Relaxed structures: CaRh2

In CaRh2, one Rh atom in 16 was replaced by Ni, Pd or Pt. All runs used one cell of 24 atoms, in which the atoms and the lattice relaxed.

CaRh2 (Fd-3m), relaxed in PBE:
{"group": "Fd-3m", "origin": 2, "cell": {"a": 7.563}, "sites": [["Ca", "8a", 0.125, 0.125, 0.125], ["Rh", "16d", 0, 0, 0.5]]}

CaRh2 (Fd-3m), relaxed in r2SCAN+rVV10:
{"group": "Fd-3m", "origin": 2, "cell": {"a": 7.472}, "sites": [["Ca", "8a", 0.125, 0.125, 0.125], ["Rh", "16d", 0, 0, 0.5]]}

Ni substituting for Rh in CaRh2 (Fd-3m), 1 in 16, relaxed in PBE:
{"group": "R-3m", "cell": {"a": 10.692, "c": 12.994}, "sites": [["Ca", "6c", 0, 0, 0.1259], ["Ca", "18h", 0.0001, 0.5, 0.8752], ["Ni", "3b", 0, 0, 0.5], ["Rh", "9d", 0, 0.5, 0.5], ["Rh", "18f", 0, 0.2492, 0], ["Rh", "18h", 0.0826, 0.1651, 0.6644]]}

Ni substituting for Rh in CaRh2 (Fd-3m), 1 in 16, relaxed in r2SCAN+rVV10:
{"group": "R-3m", "cell": {"a": 10.567, "c": 12.824}, "sites": [["Ca", "6c", 0, 0, 0.1261], ["Ca", "18h", 0.0001, 0.5001, 0.8752], ["Ni", "3b", 0, 0, 0.5], ["Rh", "9d", 0, 0.5, 0.5], ["Rh", "18f", 0, 0.2492, 0], ["Rh", "18h", 0.0826, 0.1651, 0.6638]]}

Pd substituting for Rh in CaRh2 (Fd-3m), 1 in 16, relaxed in PBE:
{"group": "R-3m", "cell": {"a": 10.68, "c": 13.187}, "sites": [["Ca", "6c", 0, 0, 0.124], ["Ca", "18h", 0.0002, 0.5001, 0.8753], ["Pd", "3b", 0, 0, 0.5], ["Rh", "9d", 0, 0.5, 0.5], ["Rh", "18f", 0, 0.2493, 0], ["Rh", "18h", 0.0831, 0.1662, 0.6699]]}

Pd substituting for Rh in CaRh2 (Fd-3m), 1 in 16, relaxed in r2SCAN+rVV10:
{"group": "R-3m", "cell": {"a": 10.553, "c": 13.023}, "sites": [["Ca", "6c", 0, 0, 0.1241], ["Ca", "18h", 0.0001, 0.5001, 0.8752], ["Pd", "3b", 0, 0, 0.5], ["Rh", "9d", 0, 0.5, 0.5], ["Rh", "18f", 0, 0.2493, 0], ["Rh", "18h", 0.0831, 0.1662, 0.6697]]}

Pt substituting for Rh in CaRh2 (Fd-3m), 1 in 16, relaxed in PBE:
{"group": "R-3m", "cell": {"a": 10.687, "c": 13.162}, "sites": [["Ca", "6c", 0, 0, 0.1246], ["Ca", "18h", 0.0001, 0.5001, 0.1248], ["Pt", "3b", 0, 0, 0.5], ["Rh", "9d", 0, 0.5, 0.5], ["Rh", "18f", 0, 0.249, 0], ["Rh", "18h", 0.0833, 0.1665, 0.6685]]}

Pt substituting for Rh in CaRh2 (Fd-3m), 1 in 16, relaxed in r2SCAN+rVV10:
{"group": "R-3m", "cell": {"a": 10.559, "c": 13.007}, "sites": [["Ca", "6c", 0, 0, 0.1246], ["Ca", "18h", 0.0002, 0.5001, 0.1248], ["Pt", "3b", 0, 0, 0.5], ["Rh", "9d", 0, 0.5, 0.5], ["Rh", "18f", 0, 0.2491, 0], ["Rh", "18h", 0.0833, 0.1666, 0.6685]]}
